Relaxed structures: KFeSe2

In KFeSe2, one Fe atom in 8 was replaced by Ti or Mn. All runs used one cell of 32 atoms, in which the atoms and the lattice relaxed.

Ti substituting for Fe in KFeSe2 (C2/c), 1 in 8, spin-polarized, relaxed in r2SCAN (VASP):
32
Lattice="-5.909 5.9061 5.2946 -5.909 -5.9061 5.2946 2.9804 0 10.3708" pbc="T T T"
Fe -0.535 0.038 1.295
Fe -1.626 -0.046 3.88
Se -3.463 1.337 4.646
Se -0.931 -1.327 5.811
Se -4.672 4.579 5.835
Ti -2.762 0.044 6.55
K -6.509 1.653 6.602
Se -4.593 -1.327 7.289
Se -5.756 -4.597 8.453
Se -9.482 1.329 8.516
Se -2.06 1.337 8.454
K -0.134 -1.646 9.132
K -7.568 -1.643 9.217
Fe -3.897 -0.046 9.22
K -3.864 4.264 9.178
Se -5.676 1.309 9.942
Se -3.199 -1.326 11.06
K -1.272 1.65 11.735
K -4.924 -4.253 11.792
Fe -4.988 0.038 11.805
K -8.671 1.625 11.845
Se 0.656 -1.326 12.411
Se -3.044 4.584 12.495
Se -6.761 -1.327 12.56
Se -4.313 1.33 13.654
K -2.409 -1.646 14.338
Fe -6.086 -0.038 14.414
Se -4.139 -4.576 15.111
Se -7.859 1.329 15.173
Se -5.408 -1.322 16.27
Fe -7.181 0.043 17.03
Fe -8.275 -0.038 19.646

Ti substituting for Fe in KFeSe2 (C2/c), 1 in 8, spin-polarized, relaxed in PBEsol (VASP):
32
Lattice="-5.6737 5.7985 5.101 -5.6737 -5.7985 5.101 2.9568 0 10.0978" pbc="T T T"
Fe -0.495 0.006 1.22
Fe -1.532 -0.031 3.708
Se -3.343 1.34 4.472
Se -0.811 -1.328 5.57
Se -4.433 4.475 5.581
Ti -2.622 0.034 6.344
K -6.221 1.61 6.363
Se -4.433 -1.328 7.117
Se -5.467 -4.505 8.109
Se -9.065 1.329 8.165
Se -1.901 1.34 8.215
K -7.253 -1.614 8.905
K -0.082 -1.602 8.858
K -3.665 4.184 8.884
Fe -3.712 -0.031 8.979
Se -5.451 1.293 9.68
Se -2.993 -1.331 10.728
K -4.697 -4.189 11.425
K -8.296 1.602 11.445
K -1.144 1.618 11.393
Fe -4.75 0.006 11.467
Se 0.705 -1.331 12.057
Se -2.876 4.482 12.146
Se -6.485 -1.323 12.207
Se -4.054 1.335 13.216
K -2.205 -1.602 13.928
Fe -5.788 -0.005 13.973
Se -3.907 -4.463 14.67
Se -7.527 1.329 14.724
Se -5.085 -1.316 15.74
Fe -6.817 0.019 16.494
Fe -7.846 -0.005 19.014

Mn substituting for Fe in KFeSe2 (C2/c), 1 in 8, spin-polarized, relaxed in r2SCAN (VASP):
32
Lattice="-5.9095 5.8493 5.2855 -5.9095 -5.8493 5.2855 3.0068 0 10.3813" pbc="T T T"
Fe -0.522 0.043 1.287
Se -2.28 -1.344 2.05
Fe -1.63 -0.026 3.888
Se -3.511 1.214 4.626
Se -0.869 -1.207 5.808
Se -4.639 4.54 5.841
Mn -2.754 0.041 6.548
K -6.473 1.63 6.598
Se -4.639 -1.207 7.287
Se -5.792 -4.479 8.407
Se -1.997 1.214 8.469
Se -9.47 1.314 8.495
K -0.121 -1.644 9.136
K -7.593 -1.605 9.22
Fe -3.878 -0.026 9.207
K -3.824 4.244 9.161
Se -5.625 1.37 9.974
Se -3.228 -1.344 11.045
K -1.25 1.576 11.738
K -4.944 -4.219 11.783
Fe -4.986 0.043 11.808
K -8.663 1.685 11.833
Se -6.778 -1.309 12.54
Se -3.006 4.503 12.506
Se -4.292 1.298 13.67
K -2.38 -1.644 14.34
Fe -6.084 -0.053 14.41
Se -4.118 -4.552 15.091
Se -7.857 1.314 15.171
Se -5.404 -1.346 16.255
Fe -7.16 0.03 17.024
Fe -8.236 -0.053 19.637

Mn substituting for Fe in KFeSe2 (C2/c), 1 in 8, spin-polarized, relaxed in PBEsol (VASP):
32
Lattice="-5.6501 5.7424 5.0444 -5.6501 -5.7424 5.0444 2.9835 0 10.0293" pbc="T T T"
Fe -0.505 0.012 1.239
Se -2.233 -1.334 1.996
Fe -1.542 -0.002 3.748
Se -3.346 1.261 4.5
Se -0.797 -1.254 5.568
Se -4.408 4.43 5.555
Mn -2.599 0.004 6.287
K -6.175 1.59 6.312
Se -4.401 -1.254 7.005
Se -5.47 -4.395 8.035
Se -9.029 1.315 8.081
Se -1.852 1.261 8.073
K -7.221 -1.57 8.821
K -0.059 -1.601 8.806
Fe -3.656 -0.002 8.826
K -3.627 4.173 8.798
Se -5.378 1.347 9.583
Se -2.965 -1.334 10.578
K -4.673 -4.152 11.306
Fe -4.693 0.012 11.334
K -8.249 1.629 11.331
K -1.107 1.558 11.302
Se -2.841 4.411 12.049
Se -6.44 -1.313 12.064
Se -3.976 1.302 13.103
K -2.156 -1.601 13.798
Fe -5.728 -0.019 13.838
Se -3.889 -4.44 14.545
Se -7.469 1.315 14.581
Se -5.024 -1.332 15.599
Fe -6.757 0.004 16.346
Fe -7.786 -0.019 18.854
